Relaxed structures: FeMn2S4

One point defect at a time was put into FeMn2S4: S vacancy (site 3 of 3); Fe-on-Mn antisite (4-fold site); Fe vacancy. The perfect cell has 28 atoms. Its lattice was held, and the atoms relaxed.

A neutral S vacancy (site 3 of 3) in FeMn2S4 (Cm), 28-atom cell, spin-polarized, relaxed in PBEsol:
27
Lattice="-6.7391 0 0.0001 0 -6.7907 0 -0.0002 0 9.4995" pbc="T T T"
S -5.252 -5.093 0.047
Fe -6.731 -3.391 0.016
S -1.48 -1.698 0.032
Fe -6.731 -0.004 0.016
Mn -3.336 -5.093 1.236
Mn -5.175 -1.698 2.082
S -0.031 -3.311 2.272
Mn -1.678 -1.698 2.323
S -0.031 -0.085 2.272
S -3.423 -3.242 2.599
S -3.423 -0.154 2.599
Mn -6.526 -5.093 3.528
S -1.488 -5.093 4.748
S -2.023 -1.698 4.653
Fe -3.139 -6.497 4.819
Fe -3.139 -3.69 4.819
S -4.845 -5.093 4.886
Mn -0.214 -1.698 6.012
S -3.413 -6.695 7.007
Mn -1.836 -5.093 6.956
S -3.413 -3.491 7.007
S -0.098 -6.614 7.275
Mn -5.105 -5.093 7.251
S -0.098 -3.572 7.275
Mn -3.336 -1.698 8.308
S -5.271 -1.698 9.342
S -1.503 -5.093 9.361

A neutral Fe-on-Mn antisite (4-fold site) in FeMn2S4 (Cm), 28-atom cell, spin-polarized, relaxed in PBEsol:
28
Lattice="-6.7391 0 0.0001 0 -6.7907 0 -0.0002 0 9.4995" pbc="T T T"
S -5.244 -1.698 0.067
Mn -3.357 -5.093 1.179
S -6.676 -3.285 2.209
S -6.676 -0.11 2.209
Mn -1.633 -1.698 2.346
S -3.323 -3.281 2.529
Mn -4.998 -1.698 2.457
S -3.323 -0.115 2.529
Mn -0.013 -5.093 3.579
S -1.875 -1.698 4.711
S -1.889 -5.093 4.846
Fe -3.396 -3.369 4.772
S -4.912 -1.698 4.788
Fe -3.396 -0.026 4.772
S -4.883 -5.093 4.86
Fe -0.039 -1.698 5.856
S -3.388 -6.609 7.016
S -3.388 -3.577 7.016
Mn -5.285 -5.093 7.219
Mn -1.58 -5.093 7.168
S -0.027 -3.383 7.164
S -0.027 -0.013 7.164
Mn -3.381 -1.698 8.3
Fe -6.734 -6.781 9.419
S -1.47 -5.093 9.445
Fe -6.734 -3.405 9.419
S -5.24 -5.093 9.464
S -1.463 -1.698 9.491

A neutral Fe vacancy in FeMn2S4 (Cm), 28-atom cell, spin-polarized, relaxed in PBEsol (doubtful):
27
Lattice="-6.7391 0 0.0001 0 -6.7907 0 -0.0002 0 9.4995" pbc="T T T"
S -1.48 -1.726 0.042
Fe -6.733 -0.026 0.003
S -5.249 -1.711 0.098
Mn -3.344 -5.095 1.132
S -6.69 -3.257 2.239
S -6.691 -0.116 2.262
S -3.298 -0.126 2.334
Mn -4.968 -1.695 2.432
Mn -1.667 -1.668 2.357
S -3.308 -3.31 2.508
Mn -6.724 -5.062 3.591
S -1.81 -1.803 4.616
S -4.846 -1.695 4.711
S -1.785 -5.027 4.797
Fe -3.381 -3.452 4.767
S -4.982 -4.949 4.869
Mn -0.002 -1.737 5.849
Mn -1.785 -5.107 7.048
S -3.429 -3.503 7.038
S -3.42 -6.641 7.095
S -0.055 -6.7 7.236
Mn -5.143 -5.098 7.196
S -0.066 -3.511 7.262
Mn -3.383 -1.658 8.345
S -1.459 -5.099 9.425
S -5.268 -5.103 9.498
Fe -6.721 -3.404 9.494
